Sc4Co2NiZn (R-3m)

The starting structure is a calculated one from the Alexandria database (agm004800589).

r2SCAN: meta-GGA DFT (our DFT code), gave the structure
HSE06: hybrid DFT (our DFT code), relaxed for itself
PBEsol: plane-wave DFT (our DFT code), relaxed for itself
MACE-MPA-0: machine-learned potential, relaxed for itself

Computing times, on virtual CPUs of a shared AMD EPYC server
Method | k-points | One run
r2SCAN (our DFT code) | 10×10×10 | 94 s on 1 CPU
r2SCAN (VASP) | 10×10×10 | not given
PBEsol (our DFT code) | 10×10×10 | 49 s on 1 CPU
MGGAC (VASP) | 10×10×10 | not given
r2SCAN (our DFT code, second run) | 10×10×10 | 63 s on 1 CPU
HSE06 (our DFT code) | 8×8×8 | 60 s on 8 CPUs
MACE-MPA-0 | n/a | under 1 s on 1 CPU
PBEsol+DMFT (w2dynamics) | 8×8×8 | not given
One run is the wall time to compute the 8-atom cell from scratch, at fixed geometry with those k-points, plus any analysis of its bands, orbitals and charges, which differs between methods. DMFT's k-points and times are for primitive cells, which can have fewer atoms, and one run covers its bands and all the iterations of its loop.

The properties listed below are for a state with no moment on Co or Ni. HSE06 tends to make a metal's bands too wide and its moments too large, so a GGA is often nearer to measurement. The density of states is a broadened average over interpolated bands, and can be 20% or more from the value at the Fermi level itself. The k-mesh alone can make changes of about 3% in the density of states, so its trend here is hardly resolved.

Property | r2SCAN | HSE06 | PBEsol | MACE-MPA-0
Formation energy (eV/atom) | −0.324 | −0.258 | −0.380 | −0.379
Volume per atom (Å³) | 15.89 | 15.96 | 15.49 | 16.15
Bulk modulus (GPa) | n/a | 112 | 115 | 105
Density of states at E_F (states/eV per atom) | 0.66 | 0.52 | 0.69 | n/a
Shear modulus (GPa) | n/a | 53 | 48 | 47
Debye temperature from elasticity (K) | n/a | 411 | 389 | 387
Highest phonon at Γ (cm⁻¹) | n/a | n/a | 269 | 216

It has no band gap in r2SCAN, and the states at the Fermi level are mainly Sc d and Co d. It has none in HSE06 either. Dynamical mean-field theory (PBEsol+DMFT in w2dynamics; U = 7.3 eV and J = 0.88 eV on Co d; U = 8.5 eV and J = 0.93 eV on Ni d) describes the paramagnet at 600 K. Such results depend on U and J. The paramagnet is a Fermi liquid. It has a mass enhancement of 1.3 and no large unscreened d moment.

At 0 K, PBEsol finds no imaginary vibration at the zone centre.

The crystal is trigonal (R-3m). Its primitive cell in extended XYZ format, in Å:
8
Lattice="0 4.4758 0 -3.8762 2.2379 0 1.2921 -2.2379 7.326" pbc="T T T"
Sc 0 0 2.678
Sc -2.584 4.476 4.648
Sc -1.292 2.238 0.86
Sc -1.292 2.238 6.466
Co 0 0 5.496
Co -2.584 4.476 1.83
Ni 0 0 0
Zn -1.292 2.238 3.663